Relaxed structures: SnSiGe2

One point defect at a time was put into strained SnSiGe2: Si vacancy; Si-on-Ge antisite; Ge-on-Sn antisite. The perfect cell has 32 atoms. Its lattice was held, and the atoms relaxed.

SnSiGe2 (I-42d), under -3% of biaxial strain in the (001) plane, relaxed in PBEsol (GPAW):
{"group": "I-42d", "cell": {"a": 5.656, "c": 11.868}, "sites": [["Ge", "8d", 0.2166, 0.25, 0.125], ["Si", "4a", 0, 0, 0], ["Sn", "4b", 0, 0, 0.5]]}

A neutral Si vacancy in SnSiGe2 (I-42d), under -3% of biaxial strain in the (001) plane, 32-atom cell, relaxed in PBEsol (GPAW):
{"group": "I-4", "cell": {"a": 7.999, "c": 23.736}, "sites": [["Ge", "8g", 0.0159, 0.2651, 0.3127], ["Ge", "8g", 0.016, 0.7595, 0.0621], ["Ge", "8g", 0.0161, 0.82, 0.5517], ["Ge", "8g", 0.0187, 0.2695, 0.8154], ["Si", "2a", 0, 0, 0], ["Si", "2c", 0, 0.5, 0.25], ["Si", "2d", 0, 0.5, 0.75], ["Si", "8g", 0.2381, 0.7559, 0.6214], ["Sn", "4e", 0, 0, 0.2476], ["Sn", "4f", 0, 0.5, 0.5085], ["Sn", "8g", 0.238, 0.2481, 0.6216]]}

A neutral Si-on-Ge antisite in SnSiGe2 (I-42d), under -3% of biaxial strain in the (001) plane, 32-atom cell, relaxed in PBEsol (GPAW):
32
Lattice="-5.656 5.656 0 -5.656 -5.656 0 0 -5.656 11.8678" pbc="T T T"
Sn -8.486 -2.825 0.005
Si -5.655 0.004 0.001
Ge -6.885 -4.252 1.478
Ge -10.102 -1.412 1.476
Ge -4.425 -1.414 1.479
Ge -6.887 1.422 1.477
Si -5.652 -2.836 2.956
Sn -8.493 0.003 2.955
Sn -2.827 -0.004 2.974
Si -5.661 2.829 2.97
Ge -7.072 -1.604 4.434
Ge -4.242 -4.054 4.45
Ge -1.412 -1.604 4.467
Ge -4.242 1.604 4.45
Sn -5.647 -5.653 5.946
Si -8.479 -2.827 5.931
Si -2.831 -2.836 5.944
Sn -5.657 -0.004 5.927
Ge -4.038 -7.068 7.425
Ge -1.599 -4.252 7.423
Ge -7.253 -4.234 7.424
Ge -4.059 -1.414 7.422
Sn -5.654 -8.481 8.896
Si -8.485 -5.652 8.9
Si -2.802 -5.673 8.926
Sn -5.667 -2.81 8.924
Ge -7.07 -6.88 10.384
Ge -9.903 -4.431 10.383
Ge -4.237 -4.431 10.385
Si -7.07 -1.226 10.384
Sn -8.473 -2.81 11.845
Si -5.682 -0.017 11.843

A neutral Ge-on-Sn antisite in SnSiGe2 (I-42d), under -3% of biaxial strain in the (001) plane, 32-atom cell, relaxed in PBEsol (GPAW):
{"group": "I-4", "cell": {"a": 7.999, "c": 23.736}, "sites": [["Ge", "2b", 0, 0, 0.5], ["Ge", "8g", 0.0149, 0.2557, 0.5591], ["Ge", "8g", 0.0167, 0.267, 0.063], ["Ge", "8g", 0.0169, 0.7683, 0.3117], ["Ge", "8g", 0.0175, 0.7634, 0.8141], ["Si", "4e", 0, 0, 0.2479], ["Si", "4f", 0, 0.5, 0.0004], ["Si", "8g", 0.2461, 0.2467, 0.6239], ["Sn", "2a", 0, 0, 0], ["Sn", "2c", 0, 0.5, 0.25], ["Sn", "2d", 0, 0.5, 0.75], ["Sn", "8g", 0.2477, 0.2478, 0.3756]]}
